Relaxed structures from a DFT study of N on O's site in SiO2 (P3221)

They can include metastable forms and reference structures, such as a clean host or a free molecule. Learned potentials proposed many of the starting structures, and made any amorphous part.

A periodic cell (NO47Si24, charge -1), relaxed in HSE06:
72
Lattice="-4.9196 -8.521 0 -9.8392 0 0 0 0 -10.8317" pbc="T T T"
Si -3.648 -6.286 -10.809
Si -6.066 -1.995 -10.83
Si -1.169 -2 -10.805
O -7.056 -6.105 -10.257
O -12.022 -6.035 -10.178
O -4.623 -1.766 -10.168
O -9.559 -1.733 -10.16
O -9.552 -6.77 -9.706
O -4.65 -6.827 -9.694
O -7.1 -2.459 -9.69
O -2.18 -2.513 -9.664
Si -10.992 -6.519 -9.04
Si -6.105 -6.532 -8.976
Si -3.639 -2.304 -8.994
Si -8.536 -2.225 -9.014
O -6.649 -8.018 -8.507
O -11.494 -7.894 -8.37
O -4.148 -3.683 -8.384
O -9.055 -3.607 -8.385
O -10.898 -5.393 -7.891
O -3.565 -1.194 -7.825
O -8.449 -1.115 -7.846
N -6.129 -5.49 -7.743
Si -2.598 -0.025 -7.271
Si -12.441 -8.484 -7.204
Si -9.967 -4.26 -7.233
Si -5.143 -4.32 -7.23
O -8.447 -7.413 -6.593
O -13.365 -7.329 -6.584
O -10.908 -3.132 -6.576
O -5.956 -3.038 -6.602
O -9.048 -4.889 -6.075
O -1.653 -0.625 -6.095
O -4.115 -4.793 -6.019
O -6.606 -0.574 -6.025
Si -8.515 -6.276 -5.458
Si -3.633 -6.199 -5.432
Si -6.066 -1.973 -5.428
Si -1.158 -2.001 -5.434
O -12.015 -5.996 -4.764
O -9.552 -1.76 -4.765
O -7.107 -6.026 -4.732
O -4.638 -1.716 -4.728
O -9.552 -6.763 -4.311
O -4.627 -6.745 -4.273
O -7.083 -2.49 -4.276
O -2.172 -2.496 -4.28
Si -10.985 -6.5 -3.638
Si -6.072 -6.515 -3.61
Si -3.617 -2.26 -3.614
Si -8.525 -2.241 -3.62
O -11.488 -7.876 -2.969
O -4.126 -3.638 -2.956
O -6.567 -7.9 -2.949
O -9.034 -3.609 -2.945
O -10.894 -5.377 -2.479
O -5.995 -5.393 -2.453
O -8.443 -1.112 -2.471
O -3.513 -1.158 -2.445
Si -12.423 -8.501 -1.817
Si -9.966 -4.254 -1.799
Si -5.058 -4.265 -1.795
Si -2.599 -0.003 -1.804
O -13.362 -7.371 -1.175
O -8.496 -7.402 -1.198
O -5.991 -3.119 -1.155
O -10.9 -3.127 -1.13
O -9.035 -4.899 -0.657
O -6.569 -0.618 -0.667
O -4.135 -4.895 -0.639
O -1.679 -0.632 -0.644
Si -8.517 -6.29 -0.018

A periodic cell (NO47Si24, charge +1, net moment 2 μB), relaxed in DD-RSH-CAM:
72
Lattice="-4.9196 -8.521 0 -9.8392 0 0 0 0 -10.8317" pbc="T T T"
O -7.192 -6.067 -10.165
O -12.09 -6.013 -10.117
O -9.587 -1.77 -10.132
O -4.688 -1.798 -10.146
O -4.683 -6.793 -9.776
O -9.636 -6.754 -9.744
O -7.129 -2.51 -9.707
O -2.205 -2.452 -9.739
Si -6.128 -6.673 -9.198
Si -3.608 -2.192 -9.06
Si -11.03 -6.486 -9.023
Si -8.543 -2.236 -9.024
O -6.567 -7.865 -8.298
O -11.514 -7.83 -8.328
O -9.018 -3.588 -8.326
O -4.058 -3.549 -8.316
N -5.865 -5.326 -8.007
O -10.878 -5.351 -7.918
O -8.408 -1.104 -7.911
O -3.523 -1.077 -7.93
Si -12.426 -8.515 -7.22
Si -9.954 -4.259 -7.222
Si -2.604 -0.017 -7.191
Si -4.891 -4.093 -7.106
O -13.367 -7.421 -6.538
O -8.421 -7.409 -6.537
O -10.878 -3.168 -6.527
O -5.929 -3.106 -6.49
O -4.109 -4.962 -6.078
O -9.017 -4.941 -6.126
O -1.688 -0.7 -6.097
O -6.584 -0.641 -6.092
Si -13.457 -6.328 -5.386
Si -8.549 -6.283 -5.41
Si -11.018 -2.044 -5.405
Si -6.096 -1.96 -5.363
O -7.119 -6.043 -4.754
O -12.047 -6.069 -4.719
O -9.615 -1.773 -4.713
O -4.68 -1.738 -4.685
O -4.681 -6.76 -4.294
O -9.584 -6.739 -4.298
O -7.152 -2.471 -4.301
O -2.24 -2.515 -4.316
Si -10.995 -6.504 -3.601
Si -6.097 -6.501 -3.614
Si -8.565 -2.228 -3.606
Si -3.628 -2.243 -3.592
O -11.465 -7.857 -2.913
O -6.596 -7.842 -2.926
O -9.039 -3.582 -2.924
O -4.139 -3.591 -2.924
O -10.894 -5.351 -2.507
O -5.979 -5.363 -2.508
O -8.425 -1.089 -2.504
O -3.475 -1.132 -2.467
Si -5.063 -4.264 -1.817
Si -9.973 -4.248 -1.823
Si -7.484 -0.01 -1.817
Si -2.575 -0.005 -1.806
O -13.314 -7.412 -1.144
O -8.447 -7.444 -1.131
O -5.982 -3.176 -1.112
O -10.878 -3.138 -1.127
O -9.066 -4.942 -0.708
O -4.153 -4.944 -0.692
O -6.592 -0.69 -0.686
O -1.635 -0.639 -0.679
Si -13.451 -6.285 -0.045
Si -8.619 -6.305 -0.043
Si -10.988 -2.005 -0.017
Si -6.104 -2.039 -0.005

A periodic cell (NO47Si24, net moment 1 μB), relaxed in DD-RSH-CAM:
72
Lattice="-4.9196 -8.521 0 -9.8392 0 0 0 0 -10.8317" pbc="T T T"
Si -10.996 -2.021 -10.83
O -7.156 -6.084 -10.159
O -12.092 -6.027 -10.121
O -9.594 -1.768 -10.124
O -4.682 -1.788 -10.148
O -4.703 -6.812 -9.775
O -9.63 -6.749 -9.749
O -7.137 -2.486 -9.723
O -2.22 -2.476 -9.735
Si -6.105 -6.559 -9.062
Si -11.024 -6.484 -9.032
Si -8.541 -2.225 -9.019
Si -3.628 -2.23 -9.039
O -6.548 -7.907 -8.344
O -11.501 -7.825 -8.326
O -9.03 -3.57 -8.329
O -4.098 -3.572 -8.327
N -6.074 -5.366 -7.859
O -10.872 -5.346 -7.929
O -8.396 -1.097 -7.904
O -3.513 -1.091 -7.933
Si -12.416 -8.503 -7.213
Si -9.948 -4.259 -7.226
Si -5.021 -4.217 -7.198
Si -2.578 -0.016 -7.228
O -13.358 -7.415 -6.533
O -8.409 -7.428 -6.545
O -10.875 -3.174 -6.524
O -5.89 -3.073 -6.522
O -9.031 -4.943 -6.121
O -4.133 -4.943 -6.095
O -1.682 -0.703 -6.106
O -6.576 -0.625 -6.082
Si -8.539 -6.29 -5.437
Si -3.639 -6.291 -5.41
Si -6.077 -1.969 -5.396
Si -1.182 -2.044 -5.412
O -12.067 -6.046 -4.72
O -7.138 -6.047 -4.726
O -9.62 -1.778 -4.71
O -4.687 -1.722 -4.667
O -4.683 -6.754 -4.301
O -9.597 -6.738 -4.332
O -7.147 -2.466 -4.326
O -2.238 -2.511 -4.315
Si -10.998 -6.488 -3.624
Si -6.095 -6.499 -3.613
Si -8.549 -2.22 -3.618
Si -3.63 -2.238 -3.594
O -11.458 -7.838 -2.917
O -6.58 -7.841 -2.913
O -9.018 -3.565 -2.909
O -4.13 -3.586 -2.916
O -5.971 -5.358 -2.509
O -10.87 -5.338 -2.527
O -8.409 -1.074 -2.522
O -3.468 -1.127 -2.469
Si -12.395 -8.515 -1.821
Si -9.948 -4.254 -1.815
Si -5.051 -4.266 -1.808
Si -2.565 -0.007 -1.798
O -13.309 -7.408 -1.141
O -8.435 -7.45 -1.119
O -10.859 -3.158 -1.108
O -5.973 -3.171 -1.115
O -9.037 -4.957 -0.715
O -4.142 -4.95 -0.693
O -6.579 -0.688 -0.703
O -1.631 -0.667 -0.688
Si -8.57 -6.308 -0.019
Si -3.642 -6.299 -0.013
Si -6.093 -2.033 -0.007

A periodic cell (NO47Si24, charge -1), relaxed in DD-RSH-CAM:
72
Lattice="-4.9196 -8.521 0 -9.8392 0 0 0 0 -10.8317" pbc="T T T"
Si -3.665 -6.315 -10.812
Si -6.082 -2.024 -10.83
Si -1.184 -2.026 -10.806
O -7.122 -6.124 -10.205
O -12.088 -6.049 -10.125
O -4.687 -1.781 -10.114
O -9.623 -1.749 -10.105
O -9.622 -6.754 -9.764
O -4.716 -6.82 -9.757
O -2.244 -2.492 -9.719
O -7.167 -2.441 -9.748
Si -11.011 -6.489 -9.042
Si -6.116 -6.513 -8.982
Si -3.653 -2.276 -8.993
Si -8.552 -2.196 -9.014
O -6.632 -7.97 -8.467
O -11.476 -7.827 -8.317
O -4.121 -3.621 -8.327
O -9.036 -3.542 -8.327
O -10.852 -5.342 -7.949
O -8.402 -1.065 -7.902
O -3.53 -1.149 -7.872
N -6.086 -5.448 -7.788
Si -2.569 -0.028 -7.27
Si -12.412 -8.48 -7.203
Si -9.935 -4.26 -7.233
Si -5.103 -4.318 -7.227
O -8.393 -7.455 -6.54
O -13.322 -7.369 -6.53
O -10.861 -3.183 -6.518
O -5.902 -3.084 -6.541
O -9.03 -4.954 -6.128
O -4.086 -4.842 -6.057
O -1.636 -0.694 -6.149
O -6.59 -0.631 -6.075
Si -8.529 -6.304 -5.455
Si -3.647 -6.222 -5.43
Si -6.081 -1.997 -5.424
Si -1.175 -2.031 -5.433
O -12.078 -6.015 -4.704
O -7.17 -6.045 -4.68
O -9.62 -1.776 -4.708
O -4.705 -1.729 -4.67
O -9.615 -6.747 -4.364
O -4.689 -6.73 -4.325
O -7.149 -2.472 -4.33
O -2.239 -2.483 -4.335
Si -10.998 -6.474 -3.636
Si -6.086 -6.488 -3.612
Si -8.543 -2.213 -3.619
Si -3.634 -2.233 -3.614
O -11.464 -7.814 -2.914
O -6.548 -7.835 -2.895
O -4.108 -3.575 -2.902
O -9.017 -3.543 -2.889
O -10.846 -5.328 -2.535
O -5.953 -5.345 -2.509
O -8.396 -1.063 -2.528
O -3.468 -1.107 -2.504
Si -12.389 -8.503 -1.817
Si -9.936 -4.252 -1.799
Si -5.029 -4.266 -1.796
Si -2.567 -0.002 -1.806
O -8.457 -7.451 -1.149
O -13.313 -7.422 -1.12
O -10.854 -3.173 -1.075
O -5.947 -3.167 -1.101
O -9.02 -4.964 -0.715
O -4.117 -4.961 -0.696
O -6.547 -0.684 -0.724
O -1.661 -0.694 -0.699
Si -8.537 -6.319 -0.021
